Relaxed structures from a DFT study of Sb on Se's site in As2Se3 (P21/c)

They can include metastable forms and reference structures, such as a clean host or a free molecule. Learned potentials proposed many of the starting structures, and made any amorphous part.

A periodic cell (As48SbSe71, charge +2, atomic moments summing to 0.6 μB), relaxed in r2SCAN+rVV10:
120
Lattice="0.1042 9.9959 12.0943 -0.1042 9.9959 -12.0943 -12.9675 9.9959 -0.0064" pbc="T T T"
Se -2.546 11.98 -10.637
Se -6.424 15.948 -10.223
As -11.372 18.075 -9.239
As -3.978 12.99 -8.929
Se -4.532 10.894 -7.886
Se -0.155 10.993 -7.845
Se -12.774 17.067 -7.517
Se -8.446 17.085 -7.529
Se -6.682 13.807 -7.233
Se -2.422 13.812 -7.237
As -6.048 11.759 -6.167
As -1.744 11.781 -6.153
As -10.493 22.117 -6.061
As -2.721 8.267 -5.918
As -11.375 18.313 -5.934
As -7.04 18.295 -5.935
Se -2.067 6.213 -4.877
Se -10.71 16.248 -4.923
Se -6.42 16.223 -4.888
Se -2 16.155 -4.877
Se -8.953 12.967 -4.579
Se -4.646 12.984 -4.561
Se -0.391 13.048 -4.539
Se -8.968 23.113 -4.526
Se -4.214 9.119 -4.183
Se -12.88 19.13 -4.199
Se -4.159 19.063 -4.206
Se -8.543 19.152 -4.228
As -9.136 17.024 -3.268
As -4.788 7.011 -3.163
As -0.49 7.003 -3.222
As -0.43 16.94 -3.157
As -4.835 16.953 -3.224
As -10.363 11.96 -2.861
As -6.041 11.975 -2.826
As -1.739 11.977 -2.791
As -6.049 21.986 -2.849
As -10.432 22.069 -2.8
Se -2.338 4.079 -1.893
Se -10.977 14.089 -1.914
Se -6.63 14.097 -1.845
Se -2.312 14.096 -1.804
Se -11.006 24.158 -1.763
Se -1.889 8.005 -1.475
Se -1.87 17.941 -1.479
Se -10.541 18.013 -1.525
Se -6.181 18.01 -1.488
Se -6.189 8.037 -1.444
Se -0.173 1.184 -1.205
Se -8.812 11.204 -1.153
Se -4.463 11.194 -1.153
Se -0.125 11.196 -1.154
Se -8.833 21.232 -1.192
Se -4.49 21.177 -1.185
As -3.83 3.246 -0.156
As -12.524 13.264 -0.226
As -3.824 13.243 -0.089
As -8.174 13.275 -0.145
As -12.494 23.242 -0.063
As -8.145 23.27 -0.121
As -9.071 16.798 -0.012
As -0.514 6.716 0.071
As -4.813 6.769 0.14
As -4.794 16.768 0.127
As -0.477 16.742 0.167
As -9.129 26.796 0.188
Se -4.098 8.812 1.187
Se -8.478 8.872 1.208
Se -12.763 18.701 1.225
Se -4.146 18.82 1.166
Se -12.832 28.82 1.165
Se -8.711 18.8 1.289
Se -2.415 12.002 1.491
Se -11.162 12.074 1.454
Se -6.804 12.079 1.52
Se -11.059 22.001 1.489
Se -6.761 22.006 1.461
Se -10.585 15.731 1.597
Se -2.045 5.84 1.769
Se -6.364 15.959 1.816
Se -2.003 15.913 1.88
Se -10.646 25.951 1.896
As -11.148 17.747 2.721
As -2.59 7.933 2.85
As -6.956 18.053 2.843
As -6.907 8.076 2.86
As -2.595 18.035 2.861
As -12.71 13.038 3.042
As -3.808 13.028 3.209
As -8.087 13.266 3.197
As -12.468 22.979 3.223
As -8.16 23.01 3.2
Se -4.451 10.916 4.192
Se -0.094 10.859 4.211
Se -9.051 11.277 4.226
Se -8.735 20.89 4.2
Se -4.027 6.979 4.573
Se -11.077 14.253 4.576
Se -8.282 17.021 4.603
Se -4.019 17.035 4.574
Sb -12.684 16.438 4.745
Se -2.238 13.786 4.884
Se -6.508 13.882 4.897
Se -10.901 23.782 4.885
As -1.605 11.724 5.918
As -5.937 11.788 5.907
As -10.255 21.728 5.923
As -2.614 8.215 6.151
As -6.889 18.264 6.216
As -11.135 18.105 6.253
Se -10.427 16.093 7.335
Se -6.26 16.209 7.269
Se -4.528 12.975 7.521
Se -0.207 12.955 7.512
Se -12.685 19.015 7.896
Se -8.42 19.093 7.93
As -8.88 16.996 9.005
As -1.636 11.953 9.214
Se -6.519 14.106 10.256
Se -10.401 17.994 10.641

A periodic cell (As24SbSe35, charge +1), relaxed in r2SCAN+rVV10:
60
Lattice="0 9.9959 0 0.1042 0 12.0943 12.9675 0 0.0064" pbc="T T T"
As 8.121 6.763 0.022
As 12.461 6.741 0.344
Se 4.553 8.752 1.094
Se 8.57 8.825 1.151
Se 1.919 1.994 1.477
Se 6.235 1.954 1.474
Se 10.581 1.993 1.501
Se 2.595 5.72 1.705
Se 6.638 5.82 1.745
Se 10.698 5.926 1.797
Se 0.163 8.534 1.98
As 6.126 7.923 2.78
As 10.088 8.034 2.855
As 2.439 7.715 2.97
As 0.514 3.045 3.16
As 4.821 2.961 3.187
As 9.153 3.004 3.203
Se 4.188 0.884 4.25
Se 8.589 0.892 4.227
Sb 0.204 6.934 4.245
Se 12.885 0.98 4.267
Se 4.691 6.86 4.508
Se 8.841 6.982 4.65
Se 6.387 3.776 4.849
Se 2.094 3.89 4.792
Se 10.677 3.859 4.887
As 7.052 1.753 5.925
As 2.703 1.858 5.943
As 11.365 1.842 5.971
As 5.988 8.251 6.136
As 1.504 8.505 6.106
As 10.302 8.249 6.203
Se 2.151 6.389 7.054
Se 6.601 6.184 7.189
Se 11.053 6.242 7.312
Se 8.451 2.992 7.516
Se 4.122 3.073 7.523
Se 12.782 3.048 7.569
Se 4.47 9.131 7.816
Se 8.781 9.093 7.883
Se 0.068 9.238 7.936
As 3.806 7.018 8.742
As 8.183 6.956 8.846
As 12.656 7.078 8.957
As 2.719 2.027 9.233
As 7.066 1.97 9.245
As 11.412 1.985 9.297
Se 2.163 4.13 10.269
Se 6.486 4.072 10.265
Se 10.818 4.094 10.298
Se 6.788 7.982 10.531
Se 2.542 7.976 10.606
Se 11.297 8.043 10.822
Se 4.279 1.184 10.886
Se 8.65 1.179 10.9
Se 12.985 1.202 10.984
As 4.959 3.203 11.964
As 9.29 3.215 11.985
As 0.646 3.271 11.983
As 4.105 6.712 12.04

A periodic cell (As24SbSe35, charge +1), relaxed in r2SCAN+rVV10:
60
Lattice="0 9.9959 0 0.1042 0 12.0943 12.9675 0 0.0064" pbc="T T T"
As 3.865 6.644 0.208
As 8.101 6.622 0.176
As 12.496 6.716 0.181
Se 0.238 8.851 1.009
Se 8.72 8.735 1.095
Se 4.599 8.753 1.081
Se 1.952 1.977 1.43
Se 10.518 1.978 1.445
Se 6.227 1.994 1.453
Se 6.618 5.878 1.97
Se 2.3 6 2.009
Se 11.033 5.955 1.973
As 1.927 8.275 2.659
As 10.275 8.081 2.822
As 6.066 8.05 2.879
As 0.506 2.889 3.121
As 4.82 3.028 3.159
As 9.114 3.001 3.159
Se 12.603 0.718 4.122
Se 4.228 0.914 4.181
Se 8.523 0.892 4.177
Se 4.565 7.149 4.602
Se 8.933 7.062 4.595
Sb 0.117 7.985 4.616
Se 1.932 3.753 4.812
Se 6.375 3.804 4.834
Se 10.713 3.756 4.832
As 2.721 1.749 5.894
As 7.018 1.757 5.895
As 11.226 1.742 5.992
As 6.063 8.251 6.228
As 10.26 8.309 6.244
As 1.905 8.586 6.496
Se 6.733 6.135 7.142
Se 11.119 6.249 7.149
Se 2.339 6.328 7.122
Se 12.728 2.938 7.488
Se 4.092 2.97 7.488
Se 8.45 2.953 7.493
Se 8.79 9.021 8.026
Se 4.683 8.977 8.104
Se 0.221 9.174 8.167
As 3.985 6.813 8.889
As 8.246 6.83 8.897
As 12.607 6.962 8.932
As 2.689 1.946 9.231
As 7.045 1.918 9.212
As 11.351 1.94 9.254
Se 6.46 4.035 10.207
Se 2.132 4.074 10.222
Se 10.79 4.066 10.236
Se 2.599 7.823 10.639
Se 6.794 7.784 10.617
Se 11.135 7.862 10.661
Se 4.265 1.167 10.892
Se 8.607 1.159 10.888
Se 12.948 1.203 10.904
As 0.612 3.249 11.946
As 4.943 3.22 11.929
As 9.248 3.216 11.931

A periodic cell (As24SbSe35, charge +1), relaxed in r2SCAN+rVV10:
60
Lattice="0 9.9959 0 0.1042 0 12.0943 12.9675 0 0.0064" pbc="T T T"
As 3.878 6.633 0.115
As 8.116 6.663 0.165
As 12.475 6.664 0.181
Se 8.717 8.773 1.091
Se 0.29 8.681 1.243
Se 4.351 8.715 1.215
Se 6.196 1.942 1.482
Se 1.889 1.992 1.478
Se 10.534 1.977 1.474
Se 2.368 5.672 1.811
Se 6.601 5.883 1.918
Se 10.902 5.923 1.882
As 1.907 7.77 2.806
As 10.286 8.082 2.798
As 6.021 8.03 2.862
As 0.467 3.016 3.166
As 4.794 2.992 3.184
As 9.11 2.994 3.176
Se 4.152 0.919 4.239
Se 8.526 0.888 4.195
Se 12.841 0.915 4.209
Se 4.638 7.052 4.614
Se 8.933 7.087 4.583
Se 2.006 3.885 4.824
Sb 12.904 7.391 4.754
Se 6.358 3.783 4.85
Se 10.643 3.812 4.871
As 2.655 1.844 5.937
As 7.016 1.751 5.915
As 11.346 1.786 5.937
As 6.072 8.252 6.219
As 10.281 8.374 6.176
As 1.793 8.472 6.321
Se 11.305 6.302 7.038
Se 6.709 6.142 7.176
Se 2.388 6.3 7.154
Se 4.091 3.029 7.524
Se 8.429 2.952 7.517
Se 12.751 3.011 7.534
Se 8.868 9.004 8.017
Se 4.623 9.053 8.002
Se 0.329 9.222 8.118
As 8.248 6.833 8.899
As 3.988 6.904 8.886
As 12.765 7.034 8.945
As 7.033 1.932 9.239
As 2.696 1.974 9.239
As 11.364 1.95 9.259
Se 10.775 4.061 10.247
Se 6.451 4.037 10.251
Se 2.123 4.078 10.256
Se 6.835 7.836 10.608
Se 2.569 7.873 10.643
Se 11.225 7.907 10.639
Se 8.617 1.148 10.891
Se 4.25 1.157 10.909
Se 12.921 1.177 10.951
As 0.601 3.231 11.969
As 4.934 3.189 11.964
As 9.246 3.198 11.952

A periodic cell (As48SbSe71, charge +3), relaxed in r2SCAN+rVV10:
120
Lattice="0.1042 9.9959 12.0943 -0.1042 9.9959 -12.0943 -12.9675 9.9959 -0.0064" pbc="T T T"
Se -2.568 11.977 -10.642
Se -6.377 15.947 -10.213
As -11.34 18.093 -9.261
As -4.026 12.967 -8.94
Se -4.561 10.873 -7.889
Se -0.201 10.95 -7.86
Se -12.745 17.099 -7.534
Se -8.419 17.125 -7.55
Se -6.712 13.783 -7.253
Se -2.481 13.766 -7.223
As -1.768 11.733 -6.152
As -6.062 11.755 -6.16
As -10.495 22.068 -6.055
As -11.353 18.346 -5.956
As -7.017 18.318 -5.955
As -2.74 8.293 -5.938
Se -10.676 16.269 -4.965
Se -2.083 6.24 -4.896
Se -1.748 16.149 -4.939
Se -6.416 16.226 -4.932
Se -8.984 12.98 -4.586
Se -4.665 12.994 -4.567
Se -0.401 13.008 -4.55
Se -8.983 23.076 -4.535
Se -4.221 9.14 -4.188
Se -4.036 18.98 -4.18
Se -12.863 19.144 -4.22
Se -8.494 19.158 -4.222
As -0.472 7.008 -3.261
As -9.098 17.012 -3.31
As -4.757 7.022 -3.167
As -4.853 16.884 -3.239
As -0.214 17.014 -3.084
As -6.067 21.993 -2.856
As -10.393 12.001 -2.846
As -6.066 11.991 -2.823
As -1.778 11.986 -2.794
As -10.46 22.057 -2.798
Se -2.366 4.095 -1.89
Se -11.002 14.133 -1.897
Se -6.649 14.12 -1.851
Se -2.317 14.124 -1.831
Se -11.004 24.161 -1.774
Se -10.545 18.025 -1.585
Se -1.836 8.003 -1.482
Se -1.809 17.919 -1.511
Se -6.141 18.021 -1.529
Se -6.157 8.036 -1.431
Se -0.179 1.216 -1.197
Se -4.48 11.23 -1.152
Se -0.152 11.214 -1.169
Se -8.834 21.24 -1.204
Se -4.5 21.184 -1.2
Se -8.835 11.249 -1.141
As -3.85 3.251 -0.155
As -12.55 13.299 -0.205
As -8.185 13.312 -0.135
As -3.833 13.281 -0.103
As -9.137 16.781 -0.076
As -12.512 23.257 -0.081
As -8.147 23.267 -0.121
As -0.406 6.752 0.045
As -4.778 6.757 0.139
As -4.787 16.79 0.114
As -0.456 16.719 0.182
As -9.097 26.792 0.178
Se -12.644 18.791 1.129
Se -4.135 18.841 1.141
Se -4.055 8.81 1.171
Se -8.438 8.874 1.183
Se -12.829 28.812 1.154
Se -8.886 18.812 1.361
Se -6.774 21.964 1.438
Se -2.429 12.033 1.473
Se -11.185 12.127 1.482
Se -6.827 12.107 1.53
Se -11.078 22.023 1.478
Se -10.567 15.767 1.63
Se -1.924 5.873 1.752
Se -6.403 15.989 1.78
Se -2.018 15.917 1.869
Se -10.612 25.96 1.891
As -10.924 17.949 2.584
As -2.508 7.961 2.809
As -6.862 8.091 2.835
As -2.589 18.051 2.839
As -6.947 18.047 2.862
As -12.786 13.026 3.072
As -3.828 13.037 3.201
As -8.117 13.271 3.215
As -12.498 22.993 3.215
As -8.186 22.959 3.185
Se -4.455 10.914 4.172
Se -0.12 10.874 4.2
Se -9.084 11.265 4.19
Se -8.744 20.846 4.218
Se -3.934 6.982 4.547
Se -8.228 17.004 4.612
Se -4.047 17.066 4.551
Se -11.21 14.207 4.69
Se -2.258 13.794 4.876
Se -6.519 13.865 4.905
Se -10.895 23.767 4.863
Sb 0.043 6.291 5.053
As -1.621 11.74 5.919
As -5.929 11.774 5.903
As -10.286 21.721 5.93
As -2.561 8.244 6.108
As -11.171 18.068 6.207
As -6.853 18.298 6.226
Se -10.387 16.098 7.342
Se -6.25 16.232 7.273
Se -4.531 12.971 7.516
Se -0.225 12.969 7.51
Se -12.586 19.073 7.913
Se -8.419 19.136 7.902
As -8.835 17.04 8.989
As -1.652 11.972 9.22
Se -6.531 14.112 10.253
Se -10.372 18.021 10.643

A periodic cell (As24SbSe35, charge +3), relaxed in r2SCAN+rVV10:
60
Lattice="0 9.9959 0 0.1042 0 12.0943 12.9675 0 0.0064" pbc="T T T"
As 3.824 6.811 0.026
As 12.482 6.655 0.117
As 8.152 6.751 0.165
Se 0.225 8.712 1.168
Se 8.875 8.799 1.161
Se 10.572 1.916 1.465
Se 6.151 2.03 1.509
Se 1.805 2.087 1.501
Se 3.966 8.845 1.464
Se 2.35 5.719 1.643
Se 10.9 5.819 1.777
Se 6.51 6.028 1.834
As 1.914 7.854 2.631
As 10.384 7.933 2.828
As 5.949 8.112 2.876
As 9.104 2.918 3.142
As 0.178 2.967 3.063
As 4.889 3.224 3.206
Se 8.531 0.83 4.2
Se 12.925 0.913 4.271
Se 3.953 1.245 4.26
Se 8.9 7.002 4.533
Se 4.696 7.064 4.636
Se 1.763 4.225 4.669
Se 10.61 3.76 4.858
Se 6.504 3.861 4.866
Sb 0.085 6.347 5.009
As 11.329 1.742 5.937
As 7.048 1.775 5.902
As 2.61 2.099 6.054
As 10.313 8.242 6.096
As 1.808 8.113 6.225
As 6.106 8.303 6.228
Se 11.289 6.174 7.099
Se 6.676 6.201 7.248
Se 2.607 6.108 7.286
Se 8.46 2.942 7.53
Se 12.708 3.003 7.529
Se 4.156 3.095 7.569
Se 8.997 9.005 7.937
Se 0.331 9.096 7.89
Se 4.56 9.153 7.895
As 8.257 6.898 8.917
As 4.134 7.026 8.926
As 12.814 7.022 8.963
As 7.058 1.948 9.258
As 11.338 1.935 9.251
As 2.674 2.05 9.278
Se 10.774 4.056 10.24
Se 6.525 4.077 10.269
Se 2.094 4.153 10.277
Se 11.248 7.917 10.577
Se 2.553 8.016 10.555
Se 6.921 8.006 10.624
Se 8.637 1.141 10.91
Se 4.239 1.244 10.944
Se 12.951 1.166 10.89
As 0.535 3.247 11.921
As 9.272 3.195 11.958
As 4.945 3.288 11.953

A periodic cell (As48SbSe71, charge +3), relaxed in r2SCAN+rVV10:
120
Lattice="0.1042 9.9959 12.0943 -0.1042 9.9959 -12.0943 -12.9675 9.9959 -0.0064" pbc="T T T"
Se -2.565 11.977 -10.635
Se -6.386 15.95 -10.204
As -11.354 18.097 -9.252
As -4.021 12.967 -8.932
Se -4.561 10.875 -7.879
Se -0.196 10.957 -7.85
Se -12.758 17.103 -7.526
Se -8.427 17.13 -7.541
Se -6.711 13.786 -7.248
Se -2.476 13.77 -7.216
As -1.765 11.738 -6.143
As -6.059 11.762 -6.149
As -10.488 22.079 -6.047
As -2.755 8.297 -5.932
As -7.025 18.324 -5.949
As -11.367 18.35 -5.948
Se -10.686 16.275 -4.957
Se -2.098 6.244 -4.891
Se -6.427 16.232 -4.922
Se -1.751 16.154 -4.933
Se -8.982 12.986 -4.577
Se -4.66 13.001 -4.56
Se -0.398 13.014 -4.542
Se -8.979 23.087 -4.526
Se -4.233 9.145 -4.18
Se -4.039 18.985 -4.17
Se -12.88 19.149 -4.213
Se -8.506 19.166 -4.22
As -0.488 7.012 -3.255
As -9.112 17.022 -3.302
As -4.768 7.026 -3.158
As -4.863 16.891 -3.231
As -0.223 17.018 -3.072
As -10.39 12.007 -2.837
As -6.061 11.999 -2.815
As -1.773 11.989 -2.787
As -6.063 21.998 -2.849
As -10.455 22.061 -2.791
Se -2.363 4.097 -1.88
Se -11.002 14.138 -1.888
Se -6.647 14.125 -1.84
Se -2.311 14.126 -1.823
Se -10.999 24.163 -1.763
Se -10.563 18.037 -1.582
Se -1.856 8.007 -1.477
Se -1.821 17.918 -1.502
Se -6.151 18.032 -1.523
Se -6.164 8.041 -1.42
Se -0.177 1.218 -1.192
Se -0.145 11.22 -1.163
Se -8.831 21.242 -1.196
Se -4.495 21.187 -1.195
Se -4.477 11.234 -1.144
Se -8.829 11.258 -1.134
As -12.547 13.299 -0.196
As -3.848 3.252 -0.146
As -8.185 13.321 -0.125
As -3.83 13.286 -0.096
As -9.152 16.801 -0.071
As -12.509 23.262 -0.071
As -8.144 23.267 -0.11
As -0.431 6.751 0.049
As -4.787 6.76 0.148
As -4.807 16.8 0.126
As -0.471 16.721 0.195
As -9.107 26.797 0.191
Se -12.667 18.786 1.135
Se -4.061 8.811 1.182
Se -8.445 8.878 1.195
Se -4.149 18.849 1.152
Se -12.843 28.815 1.163
Se -8.935 18.819 1.393
Se -6.776 21.957 1.449
Se -2.425 12.036 1.479
Se -11.186 12.123 1.491
Se -6.825 12.116 1.538
Se -11.076 22.023 1.485
Se -10.583 15.753 1.615
Se -1.941 5.869 1.761
Se -6.429 16.001 1.787
Se -2.035 15.918 1.88
Se -10.622 25.964 1.902
As -10.965 17.916 2.595
As -2.515 7.959 2.819
As -6.868 8.095 2.845
As -2.604 18.055 2.848
As -6.975 18.059 2.871
As -12.784 13.031 3.079
As -3.823 13.041 3.208
As -8.113 13.279 3.224
As -12.492 22.997 3.222
As -8.186 22.96 3.193
Se -4.455 10.92 4.18
Se -0.116 10.88 4.21
Se -9.08 11.272 4.198
Se -8.742 20.849 4.233
Se -3.945 6.985 4.558
Se -8.243 17.012 4.627
Se -4.066 17.073 4.558
Se -11.211 14.218 4.696
Se -2.252 13.799 4.882
Se -6.513 13.874 4.911
Se -10.89 23.773 4.868
Sb -12.919 16.303 5.055
As -1.62 11.744 5.928
As -5.928 11.782 5.911
As -10.286 21.729 5.941
As -2.569 8.247 6.115
As -11.172 18.08 6.226
As -6.862 18.304 6.238
Se -6.263 16.237 7.284
Se -10.393 16.107 7.357
Se -4.53 12.979 7.523
Se -0.223 12.976 7.517
Se -12.591 19.079 7.929
Se -8.426 19.142 7.918
As -8.841 17.045 9.005
As -1.649 11.977 9.227
Se -6.529 14.114 10.264
Se -10.38 18.025 10.658

A periodic cell (As24SbSe35, charge +3), relaxed in r2SCAN+rVV10:
60
Lattice="0 9.9959 0 0.1042 0 12.0943 12.9675 0 0.0064" pbc="T T T"
As 3.808 6.575 0.122
As 12.481 6.718 0.14
As 8.042 6.671 0.246
Se 0.263 8.803 1.12
Se 8.712 8.786 1.115
Se 4.114 8.741 1.323
Se 1.943 1.978 1.425
Se 6.244 1.95 1.444
Se 10.56 1.992 1.436
Se 2.263 5.776 1.844
Se 10.966 5.958 1.885
Se 6.486 5.961 1.988
As 2.006 8.054 2.573
As 10.269 8.089 2.81
As 5.94 8.1 2.949
As 0.537 2.945 3.135
As 4.826 2.982 3.139
As 9.139 3.02 3.131
Se 12.704 0.844 4.164
Se 4.219 0.894 4.191
Se 8.549 0.918 4.17
Se 8.828 7.035 4.524
Se 4.595 7.072 4.71
Se 2.023 3.817 4.802
Se 6.367 3.786 4.818
Se 10.701 3.832 4.807
Sb 12.913 8.094 5.301
As 2.705 1.792 5.892
As 7.038 1.759 5.894
As 11.285 1.835 5.947
As 10.021 8.392 6.168
As 6.141 8.219 6.323
As 2.394 8.392 6.33
Se 11.201 6.371 7.024
Se 6.695 6.063 7.237
Se 2.485 6.205 7.189
Se 4.136 2.944 7.49
Se 8.458 2.956 7.491
Se 12.758 3.037 7.482
Se 0.279 9.231 7.706
Se 4.704 8.96 8.145
Se 8.691 9.002 8.064
As 12.685 7.092 8.868
As 4.107 6.764 8.961
As 8.165 6.82 8.996
As 2.727 1.936 9.219
As 7.078 1.93 9.221
As 11.368 1.984 9.206
Se 6.484 4.038 10.221
Se 2.155 4.056 10.207
Se 10.824 4.094 10.216
Se 2.581 7.807 10.592
Se 11.207 7.949 10.568
Se 6.731 7.856 10.701
Se 12.931 1.132 10.854
Se 4.291 1.157 10.899
Se 8.67 1.165 10.87
As 0.612 3.171 11.9
As 4.975 3.195 11.936
As 9.283 3.223 11.919

A periodic cell (As24SbSe35, charge +2, atomic moments summing to 0.5 μB), relaxed in r2SCAN+rVV10:
60
Lattice="0 9.9959 0 0.1042 0 12.0943 12.9675 0 0.0064" pbc="T T T"
As 12.516 6.702 0.148
As 8.166 6.755 0.152
Se 8.848 8.829 1.124
Se 0.299 8.755 1.193
Se 4.109 8.767 1.346
Se 1.913 2.03 1.455
Se 6.245 1.97 1.467
Se 10.584 2.007 1.451
Se 2.381 5.745 1.723
Se 10.933 5.903 1.816
Se 6.584 5.976 1.851
As 2.06 7.954 2.61
As 10.386 8.041 2.814
As 6.019 8.07 2.869
As 0.453 3.004 3.141
As 9.143 3.005 3.145
As 4.846 3.023 3.168
Se 4.194 0.95 4.224
Se 8.572 0.907 4.184
Se 12.884 0.915 4.217
Se 4.702 7.054 4.608
Se 8.932 7.106 4.552
Se 6.409 3.813 4.833
Se 10.673 3.82 4.845
Se 2.014 3.906 4.78
Sb 12.873 6.693 5.004
As 7.074 1.787 5.905
As 11.384 1.806 5.926
As 2.695 1.883 5.923
As 10.281 8.414 6.13
As 1.686 8.348 6.202
As 6.095 8.326 6.201
Se 11.247 6.335 7.1
Se 6.695 6.214 7.194
Se 2.464 6.279 7.162
Se 8.474 3.011 7.501
Se 4.143 3.06 7.502
Se 12.79 3.064 7.502
Se 4.583 9.151 7.906
Se 8.873 9.097 7.962
Se 0.326 9.248 7.998
As 4.056 7 8.834
As 8.219 6.955 8.896
As 12.813 7.124 8.967
As 2.741 2.038 9.227
As 7.08 1.992 9.225
As 11.394 2.027 9.232
Se 6.512 4.1 10.245
Se 10.819 4.134 10.24
Se 2.181 4.142 10.256
Se 2.562 7.963 10.564
Se 6.858 7.977 10.646
Se 11.27 7.98 10.629
Se 4.305 1.227 10.9
Se 8.666 1.198 10.876
Se 12.957 1.224 10.904
As 9.292 3.244 11.938
As 0.632 3.268 11.94
As 4.998 3.247 11.959
As 3.943 6.68 12.091

A periodic cell (As48SbSe71, charge +2, atomic moments summing to 0.5 μB), relaxed in r2SCAN+rVV10:
120
Lattice="0.1042 9.9959 12.0943 -0.1042 9.9959 -12.0943 -12.9675 9.9959 -0.0064" pbc="T T T"
Se -2.553 12 -10.626
Se -6.424 15.914 -10.212
As -11.354 18.031 -9.253
As -3.981 12.985 -8.909
Se -4.543 10.877 -7.893
Se -0.221 10.892 -7.887
Se -12.777 17.036 -7.53
Se -8.446 17.044 -7.532
Se -6.709 13.773 -7.242
Se -2.417 13.768 -7.219
As -6.043 11.741 -6.166
As -1.72 11.733 -6.158
As -10.387 21.81 -6.164
As -2.735 8.273 -5.911
As -11.375 18.27 -5.946
As -7.068 18.287 -5.946
Se -2.097 6.211 -4.872
Se -10.715 16.195 -4.932
Se -6.434 16.211 -4.899
Se -1.835 16.279 -4.947
Se -8.98 12.977 -4.576
Se -4.644 12.987 -4.583
Se -0.328 13.002 -4.579
Se -8.977 23.015 -4.579
Se -4.233 9.107 -4.172
Se -12.863 19.094 -4.201
Se -8.56 19.105 -4.209
Se -4.21 19.068 -4.134
As -9.132 16.949 -3.288
As -4.8 6.981 -3.174
As -0.488 6.969 -3.227
As -4.905 16.942 -3.197
As -0.297 17.087 -3.083
As -10.381 21.984 -2.852
As -6.066 21.986 -2.853
As -10.382 11.99 -2.831
As -6.037 11.982 -2.842
As -1.731 11.989 -2.84
Se -2.285 14.113 -1.852
Se -2.337 4.114 -1.842
Se -10.979 14.11 -1.844
Se -6.625 14.101 -1.848
Se -10.959 24.092 -1.841
Se -10.556 17.949 -1.536
Se -1.883 17.936 -1.459
Se -6.234 17.997 -1.452
Se -6.222 7.983 -1.448
Se -1.848 7.975 -1.447
Se -0.179 1.211 -1.171
Se -8.802 11.219 -1.164
Se -4.445 11.218 -1.182
Se -0.149 11.194 -1.181
Se -8.803 21.184 -1.185
Se -4.487 21.195 -1.19
As -3.844 3.25 -0.126
As -12.494 13.252 -0.126
As -8.136 13.264 -0.124
As -3.81 13.269 -0.129
As -12.474 23.238 -0.127
As -8.152 23.225 -0.119
As -9.152 16.698 -0.022
As -4.827 6.744 0.141
As -0.448 6.719 0.103
As -0.498 16.703 0.178
As -4.83 16.765 0.151
As -9.138 26.727 0.153
Se -8.501 8.805 1.173
Se -4.159 8.81 1.17
Se -12.642 18.754 1.169
Se -4.173 18.822 1.171
Se -12.832 28.782 1.165
Se -8.89 18.753 1.38
Se -11.102 12.009 1.473
Se -6.751 12.03 1.477
Se -2.419 12.03 1.467
Se -6.766 21.95 1.461
Se -11.076 21.999 1.465
Se -10.579 15.714 1.716
Se -1.984 5.903 1.82
Se -6.409 15.948 1.841
Se -2.042 15.902 1.879
Se -10.66 25.898 1.867
As -10.929 17.909 2.628
As -2.585 8.018 2.823
As -6.923 8.051 2.839
As -6.965 18.018 2.899
As -2.603 18.039 2.852
As -12.539 12.999 3.176
As -8.147 13.042 3.206
As -3.826 13.028 3.199
As -12.485 22.992 3.199
As -8.179 22.961 3.19
Se -8.794 10.946 4.208
Se -4.427 10.912 4.196
Se -0.116 10.887 4.216
Se -8.756 20.853 4.219
Se -3.999 7.053 4.58
Se -8.28 17.01 4.64
Se -4.045 17.055 4.572
Se -10.963 13.858 4.819
Se -10.894 23.783 4.847
Se -6.573 13.814 4.874
Se -2.253 13.815 4.862
Sb -0.114 6.624 5.053
As -5.935 11.761 5.922
As -1.618 11.771 5.931
As -10.285 21.745 5.93
As -2.666 8.364 6.152
As -11.324 18.313 6.23
As -6.88 18.284 6.237
Se -6.267 16.2 7.246
Se -10.56 16.259 7.225
Se -4.544 12.993 7.518
Se -0.219 12.999 7.524
Se -8.406 19.128 7.934
Se -12.678 19.209 8.032
As -8.971 17.013 8.921
As -1.641 11.997 9.249
Se -6.552 14.099 10.249
Se -10.409 17.993 10.645

A periodic cell (As24SbSe35, charge +3), relaxed in HSE06:
60
Lattice="0 9.9959 0 0.1042 0 12.0943 12.9675 0 0.0064" pbc="T T T"
As 3.805 6.648 0.006
As 8.123 6.772 0.174
As 12.528 6.778 0.263
Se 0.377 8.834 1.186
Se 8.772 8.836 1.181
Se 4.094 8.723 1.321
Se 6.302 1.917 1.423
Se 1.879 2.041 1.38
Se 10.59 2.078 1.459
Se 2.341 5.764 1.712
Se 6.529 5.967 1.818
Se 11.024 6.011 1.984
As 2.095 7.975 2.623
As 5.991 8.032 2.857
As 10.326 8.131 2.861
As 4.898 2.923 3.127
As 0.518 3.03 3.092
As 9.086 3.009 3.11
Se 4.265 0.863 4.207
Se 8.623 0.927 4.191
Se 12.823 1.002 4.173
Se 2.23 3.779 4.647
Se 4.697 7.014 4.586
Se 8.955 7.128 4.607
Se 6.403 3.758 4.811
Se 10.528 3.869 4.871
Sb 12.948 5.664 5.778
As 2.739 1.781 5.873
As 7.086 1.756 5.892
As 11.34 1.859 5.872
As 1.214 8.247 6.021
As 6.022 8.266 6.2
As 10.301 8.344 6.219
Se 2.287 6.325 6.983
Se 6.625 6.206 7.236
Se 12.78 3.083 7.437
Se 10.977 6.314 7.435
Se 4.15 2.957 7.463
Se 8.447 2.99 7.484
Se 4.412 9.064 7.843
Se 8.791 9.078 7.934
Se 0.187 9.177 7.985
As 3.871 7.007 8.842
As 8.145 6.971 8.919
As 12.642 7.141 9.114
As 7.142 1.948 9.233
As 2.767 2.009 9.218
As 11.32 2.116 9.23
Se 2.218 4.108 10.239
Se 6.544 4.027 10.253
Se 10.837 4.202 10.277
Se 2.51 7.956 10.573
Se 6.815 7.962 10.675
Se 8.808 1.237 10.84
Se 12.897 1.275 10.837
Se 11.218 8.037 10.806
Se 4.32 1.19 10.868
As 5.034 3.183 11.946
As 0.623 3.293 11.879
As 9.313 3.28 11.941
